Monoclinic In3Ga2As5 from first principles

The starting structure is that of InAs (F-43m), with 2/5 of the In replaced by Ga in one ordered arrangement.

Method
PBE: plane-wave DFT (Quantum ESPRESSO), gave the structure
PET-OMAD-S: machine-learned potential, relaxed for itself

Computing times, on virtual CPUs of a shared server
Method | k-points | One run
PBE (Quantum ESPRESSO) | 6×6×6 | 4.7 min on 16 CPUs
PET-OMAD-S | n/a | under 1 s on 1 CPU
One run is the wall time to compute the 10-atom cell from scratch, at fixed geometry with those k-points, plus any analysis of its bands, orbitals and charges, which differs between methods.

Properties
Method | Formation energy (eV/atom) | Volume per atom (Å³) | Bulk modulus (GPa)
PBE | −0.270 | 27.16 | n/a
PET-OMAD-S | −0.230 | 25.94 | 57

It has no band gap in PBE.

Stability
At 0 K, PET-OMAD-S finds no imaginary vibration in a supercell of 80 atoms.

Structure
Monoclinic, Cm (No. 8), with a = 14.071 Å, b = 4.248 Å, c = 10.421 Å, β = 119.3°
Ga 2a (0.4025, 0, 0.3535), 2a (0.1956, 0, 0.5472)
As 2a (0.0050, 0, 0.0006), 2a (0.8124, 0, 0.2145), 2a (0.5988, 0, 0.4135), 2a (0.3853, 0, 0.5817), 2a (0.1988, 0, 0.7885)
In 2a (0.6064, 0, 0.1614), 2a (0.9941, 0, 0.7385), 2a (0.8013, 0, 0.9507)

In has 4 As at 2.65 to 2.68 Å; Ga has 4 As at 2.49 to 2.54 Å.